Relaxed structures: La6Ge3I5

In La6Ge3I5, one I atom in 10 (site 2 of 3) was replaced by Cl, Se or Te. All runs used one cell of 28 atoms, in which the atoms and the lattice relaxed.

La6Ge3I5 (P-1), relaxed in r2SCAN:
{"group": "P-1", "cell": {"a": 4.464, "b": 10.032, "c": 12.163, "alpha": 90.16, "beta": 100.57, "gamma": 102.85}, "sites": [["Ge", "1a", 0, 0, 0], ["Ge", "2i", 0.247, 0.6194, 0.8743], ["I", "1g", 0, 0.5, 0.5], ["I", "2i", 0.2483, 0.1211, 0.3749], ["I", "2i", 0.4913, 0.2433, 0.7406], ["La", "2i", 0.1325, 0.3153, 0.9499], ["La", "2i", 0.3581, 0.4282, 0.2888], ["La", "2i", 0.3805, 0.9276, 0.8333]]}

La6Ge3I5 (P-1), relaxed in PBEsol:
{"group": "P-1", "cell": {"a": 4.392, "b": 9.851, "c": 11.908, "alpha": 90.2, "beta": 100.62, "gamma": 102.86}, "sites": [["Ge", "1a", 0, 0, 0], ["Ge", "2i", 0.2469, 0.6189, 0.8747], ["I", "1g", 0, 0.5, 0.5], ["I", "2i", 0.2494, 0.1204, 0.3778], ["I", "2i", 0.49, 0.2424, 0.7388], ["La", "2i", 0.1306, 0.314, 0.9472], ["La", "2i", 0.3599, 0.4289, 0.2914], ["La", "2i", 0.3789, 0.9277, 0.8301]]}

La6Ge3I5 (P-1), relaxed in HSE06:
{"group": "P-1", "cell": {"a": 4.451, "b": 10.002, "c": 12.196, "alpha": 90.35, "beta": 100.51, "gamma": 102.85}, "sites": [["Ge", "1a", 0, 0, 0], ["Ge", "2i", 0.2469, 0.6186, 0.8749], ["I", "1g", 0, 0.5, 0.5], ["I", "2i", 0.248, 0.1231, 0.372], ["I", "2i", 0.4917, 0.2425, 0.7426], ["La", "2i", 0.1323, 0.3148, 0.95], ["La", "2i", 0.3582, 0.4296, 0.2877], ["La", "2i", 0.3805, 0.9268, 0.834]]}

Cl substituting for I (site 2 of 3) in La6Ge3I5 (P-1), 1 in 10, relaxed in r2SCAN:
28
Lattice="-0.0004 -8.9056 0.0002 9.7622 -2.226 0.049 0.5303 2.2261 11.9441" pbc="T T T"
Ge 0 0 0.008
Ge 9.76 -6.678 0.086
La 3.105 -8.908 0.633
La 3.102 -4.451 0.64
Ge 6.108 -8.904 1.537
Ge 6.11 -4.453 1.539
La 9.128 -8.937 2.07
La 9.137 -4.419 2.074
I 2.496 -6.697 3.147
I 2.521 -2.217 3.15
La 5.725 -6.678 3.486
La 5.789 -2.224 3.488
Cl 8.584 -2.228 4.054
I 8.77 -6.681 4.544
I 5.198 -8.912 6.014
I 5.194 -4.446 6.012
I 1.525 -6.679 7.486
I 1.525 -2.223 7.479
La 4.567 -6.68 8.532
La 4.566 -2.229 8.532
I 7.793 -6.673 8.89
I 7.794 -2.226 8.88
La 1.153 -4.446 9.978
La 1.152 -0.007 9.978
Ge 4.184 -4.453 10.48
Ge 4.184 -0.002 10.478
La 7.197 -4.451 11.393
La 7.188 -0.001 11.377

Cl substituting for I (site 2 of 3) in La6Ge3I5 (P-1), 1 in 10, relaxed in PBEsol:
28
Lattice="-0.0013 -8.7659 0.0005 9.5913 -2.19 0.0543 0.5288 2.1909 11.7024" pbc="T T T"
Ge 0.001 -0.001 0.007
Ge 9.589 -6.572 0.094
La 3.04 -8.767 0.652
La 3.04 -4.38 0.658
Ge 5.997 -8.764 1.504
Ge 6 -4.382 1.506
La 8.97 -8.798 2.07
La 8.981 -4.348 2.074
I 2.448 -6.587 3.1
I 2.473 -2.185 3.105
La 5.621 -6.573 3.447
La 5.681 -2.19 3.449
Cl 8.439 -2.192 4.005
I 8.625 -6.576 4.488
I 5.093 -8.769 5.894
I 5.095 -4.379 5.893
I 1.498 -6.573 7.31
I 1.499 -2.191 7.301
La 4.5 -6.574 8.334
La 4.501 -2.193 8.333
I 7.672 -6.568 8.694
I 7.674 -2.192 8.689
La 1.14 -4.376 9.744
La 1.139 -0.007 9.742
Ge 4.124 -4.382 10.276
Ge 4.124 -0.002 10.274
La 7.089 -4.382 11.137
La 7.083 -0.001 11.121

Cl substituting for I (site 2 of 3) in La6Ge3I5 (P-1), 1 in 10, relaxed in HSE06:
28
Lattice="-0.0008 -8.8823 0.0002 9.7349 -2.2197 0.0705 0.555 2.2203 11.9805" pbc="T T T"
Ge 0 -0.001 0.007
Ge 9.732 -6.66 0.108
La 3.092 -8.884 0.64
La 3.09 -4.439 0.647
Ge 6.085 -8.88 1.546
Ge 6.087 -4.441 1.548
La 9.096 -8.913 2.085
La 9.106 -4.407 2.089
I 2.485 -6.678 3.136
I 2.51 -2.213 3.14
La 5.699 -6.66 3.494
La 5.765 -2.218 3.496
Cl 8.544 -2.222 4.063
I 8.73 -6.664 4.541
I 5.194 -8.888 6.042
I 5.192 -4.434 6.04
I 1.562 -6.661 7.548
I 1.562 -2.217 7.541
La 4.59 -6.663 8.581
La 4.59 -2.224 8.581
I 7.803 -2.219 8.948
I 7.802 -6.654 8.956
La 1.182 -4.435 10.019
La 1.18 -0.007 10.019
Ge 4.204 -4.441 10.528
Ge 4.205 -0.002 10.526
La 7.207 -4.439 11.443
La 7.199 0 11.426

Se substituting for I (site 2 of 3) in La6Ge3I5 (P-1), 1 in 10, relaxed in r2SCAN:
28
Lattice="0.0001 -8.9493 -0.0001 9.8014 -2.2374 -0.0002 0.4722 2.2375 11.9123" pbc="T T T"
Ge 0.007 -4.473 0.014
La 3.124 -8.953 0.611
La 3.118 -4.471 0.621
Ge 6.12 -8.93 1.486
Ge 6.122 -4.495 1.49
La 9.175 -9.021 2.081
La 9.186 -4.402 2.085
I 2.545 -6.716 3.104
I 2.554 -2.232 3.099
La 5.77 -6.713 3.449
La 5.878 -2.24 3.506
Se 8.667 -2.233 4.026
I 8.809 -6.713 4.498
I 5.13 -8.941 5.976
I 5.129 -4.484 5.976
I 1.464 -2.232 7.444
I 1.461 -6.716 7.455
La 4.506 -6.709 8.471
La 4.51 -2.239 8.468
I 7.742 -6.715 8.835
I 7.744 -2.236 8.825
La 1.087 -4.466 9.94
La 1.082 -0.008 9.939
Ge 4.135 -4.471 10.412
Ge 4.142 -0.002 10.416
La 7.175 -4.474 11.335
La 7.158 -0.004 11.324
Ge 0.488 -6.71 11.882

Se substituting for I (site 2 of 3) in La6Ge3I5 (P-1), 1 in 10, relaxed in PBEsol:
28
Lattice="0.0019 -8.8099 -0.0006 9.6267 -2.2046 0.0001 0.4638 2.2032 11.6517" pbc="T T T"
Ge 0.004 -4.402 0.016
La 3.062 -8.816 0.629
La 3.058 -4.404 0.639
Ge 6.013 -8.794 1.45
Ge 6.015 -4.423 1.453
La 9.022 -8.876 2.067
La 9.03 -4.342 2.071
I 2.5 -6.611 3.06
I 2.506 -2.198 3.059
La 5.669 -6.609 3.407
La 5.761 -2.207 3.455
Se 8.529 -2.198 3.988
I 8.67 -6.61 4.438
I 5.026 -8.801 5.84
I 5.026 -4.416 5.841
I 1.428 -2.197 7.246
I 1.423 -6.611 7.258
La 4.431 -6.606 8.256
La 4.436 -2.205 8.252
I 7.612 -6.61 8.616
I 7.614 -2.205 8.608
La 1.067 -4.396 9.684
La 1.062 -0.007 9.684
Ge 4.063 -4.402 10.19
Ge 4.071 -0.004 10.194
La 7.041 -0.004 11.041
La 7.05 -4.404 11.053
Ge 0.481 -6.605 11.623

Se substituting for I (site 2 of 3) in La6Ge3I5 (P-1), 1 in 10, relaxed in HSE06:
28
Lattice="-0.0001 -8.929 -0.0001 9.775 -2.2321 0.0241 0.5005 2.2324 11.9511" pbc="T T T"
Ge 0.006 -4.461 0.014
La 3.113 -8.933 0.619
La 3.105 -4.461 0.628
Ge 6.098 -8.911 1.498
Ge 6.102 -4.485 1.502
La 9.143 -9.004 2.099
La 9.154 -4.39 2.102
I 2.536 -6.7 3.094
I 2.542 -2.225 3.089
La 5.746 -6.698 3.457
La 5.858 -2.237 3.515
Se 8.635 -2.227 4.041
I 8.77 -6.697 4.497
I 5.129 -8.919 6.009
I 5.129 -4.474 6.009
I 1.501 -6.7 7.519
I 1.504 -2.228 7.507
La 4.533 -6.693 8.522
La 4.537 -2.234 8.519
I 7.755 -6.7 8.905
I 7.756 -2.232 8.897
La 1.12 -4.454 9.985
La 1.113 -0.009 9.984
Ge 4.158 -4.461 10.462
Ge 4.166 -0.001 10.467
La 7.188 -4.465 11.39
La 7.17 -0.004 11.375
Ge 0.514 -6.695 11.921

Te substituting for I (site 2 of 3) in La6Ge3I5 (P-1), 1 in 10, relaxed in r2SCAN:
28
Lattice="0.0004 -8.9639 -0.0003 9.8106 -2.2414 -0.0064 0.4651 2.2413 11.9089" pbc="T T T"
La 3.126 -8.966 0.599
La 3.123 -4.48 0.604
Ge 6.129 -8.948 1.477
Ge 6.133 -4.499 1.479
La 9.194 -9.007 2.051
La 9.198 -4.439 2.053
I 2.556 -6.717 3.078
I 2.551 -2.245 3.073
La 5.781 -6.724 3.44
La 5.837 -2.244 3.489
Te 8.791 -2.237 4.332
I 8.819 -6.723 4.475
I 5.092 -8.951 5.958
I 5.094 -4.495 5.959
I 1.453 -6.724 7.447
I 1.458 -2.239 7.441
La 4.501 -6.721 8.454
La 4.507 -2.242 8.451
I 7.74 -6.727 8.819
I 7.74 -2.24 8.816
La 1.082 -4.478 9.922
La 1.076 -0.004 9.921
Ge 4.131 -4.48 10.396
Ge 4.136 -0.001 10.4
La 7.168 -4.481 11.315
La 7.158 -0.004 11.313
Ge 0.476 -6.721 11.878
Ge 0.473 -2.239 11.907

Te substituting for I (site 2 of 3) in La6Ge3I5 (P-1), 1 in 10, relaxed in PBEsol:
28
Lattice="0.0025 -8.8209 -0.0007 9.6312 -2.208 -0.0072 0.4551 2.2061 11.6388" pbc="T T T"
Ge 0.005 -4.409 0
La 3.061 -8.825 0.617
La 3.06 -4.411 0.623
Ge 6.019 -8.808 1.439
Ge 6.022 -4.426 1.441
La 9.035 -8.86 2.036
La 9.037 -4.376 2.038
I 2.506 -6.613 3.038
I 2.5 -2.208 3.035
La 5.676 -6.618 3.396
La 5.722 -2.209 3.437
Te 8.651 -2.202 4.293
I 8.676 -6.618 4.414
I 5.001 -4.423 5.819
I 4.998 0.011 5.819
I 1.41 -6.619 7.238
I 1.416 -2.201 7.23
La 4.42 -6.615 8.23
La 4.426 -2.207 8.226
I 7.603 -6.619 8.591
I 7.604 -2.207 8.586
La 1.058 -4.406 9.655
La 1.052 -0.002 9.656
Ge 4.055 -4.41 10.165
Ge 4.06 -0.003 10.169
La 7.038 -4.41 11.022
La 7.035 -0.004 11.019
Ge 0.467 -6.613 11.61

Te substituting for I (site 2 of 3) in La6Ge3I5 (P-1), 1 in 10, relaxed in HSE06:
28
Lattice="0.0003 -8.9421 -0.0003 9.7823 -2.2359 0.0152 0.4901 2.2359 11.9449" pbc="T T T"
La 3.113 -8.944 0.606
La 3.11 -4.469 0.611
Ge 6.107 -8.927 1.487
Ge 6.111 -4.488 1.49
La 9.161 -8.988 2.067
La 9.166 -4.426 2.068
I 2.546 -6.702 3.068
I 2.54 -2.237 3.063
La 5.755 -6.708 3.447
La 5.817 -2.24 3.497
Te 8.758 -2.23 4.34
I 8.779 -6.707 4.472
I 5.091 -8.928 5.989
I 5.092 -4.486 5.989
I 1.487 -6.708 7.507
I 1.492 -2.233 7.5
La 4.522 -6.704 8.501
La 4.528 -2.236 8.498
I 7.746 -6.711 8.886
I 7.746 -2.235 8.884
La 1.11 -4.466 9.963
La 1.103 -0.004 9.962
Ge 4.15 -4.469 10.442
Ge 4.155 0 10.446
La 7.175 -4.471 11.365
La 7.166 -0.004 11.36
Ge 0.5 -6.704 11.914
Ge 0.498 -2.233 11.943
